Relaxed structures: LiBaBi

Films of LiBaBi with (10-10) faces were cut to different thicknesses. Each has the bulk's composition, and bare surfaces. Indices refer to the conventional cell of the ordered crystal (P-62m). The in-plane lattice was held at the bulk's, and all atoms relaxed.

The (10-10) surface of LiBaBi (P-62m), 7.3 Å film, relaxed in PBE (GPAW):
9
Lattice="8.381 0 0 0 5.0728 0 0 0 19.1299" pbc="T T F"
Ba 2.192 0 6.513
Bi 0.062 2.536 7.172
Li 5.452 2.536 8.099
Bi 4.107 0 9.565
Ba 7.715 0 9.565
Li 2.1 2.536 9.565
Li 5.452 2.536 11.031
Bi 0.062 2.536 11.958
Ba 2.192 0 12.616

The (10-10) surface of LiBaBi (P-62m), 14.5 Å film, relaxed in PBE (GPAW):
18
Lattice="8.381 0 0 0 5.0728 0 0 0 26.3943" pbc="T T F"
Ba 2.244 0 6.505
Bi 0.112 2.536 7.195
Li 5.423 2.536 8.262
Bi 4.151 0 9.51
Ba 7.727 0 9.522
Li 2.168 2.536 9.507
Li 5.159 2.536 11.387
Bi 8.336 2.536 12.002
Ba 2.395 0 12.604
Ba 6.585 0 13.79
Bi 4.146 2.536 14.393
Li 0.969 2.536 15.008
Ba 3.537 0 16.873
Bi 8.341 0 16.885
Li 6.358 2.536 16.887
Li 1.232 2.536 18.133
Bi 4.302 2.536 19.199
Ba 6.435 0 19.889

The (10-10) surface of LiBaBi (P-62m), 21.8 Å film, relaxed in PBE (GPAW):
27
Lattice="8.381 0 0 0 5.0728 0 0 0 33.6587" pbc="T T F"
Ba 2.261 0 6.5
Bi 0.127 2.536 7.184
Li 5.424 2.536 8.265
Bi 4.154 0 9.519
Ba 7.736 0 9.507
Li 2.168 2.536 9.509
Li 5.17 2.536 11.38
Bi 8.348 2.536 11.987
Ba 2.387 0 12.619
Ba 6.606 0 13.77
Bi 4.167 2.536 14.403
Li 0.973 2.536 15.103
Ba 3.524 0 16.829
Bi 8.37 0 16.829
Li 6.399 2.536 16.829
Li 0.973 2.536 18.555
Bi 4.167 2.536 19.255
Ba 6.606 0 19.889
Ba 2.387 0 21.04
Bi 8.348 2.536 21.672
Li 5.17 2.536 22.279
Bi 4.154 0 24.139
Li 2.168 2.536 24.15
Ba 7.736 0 24.152
Li 5.424 2.536 25.394
Bi 0.127 2.536 26.475
Ba 2.261 0 27.158
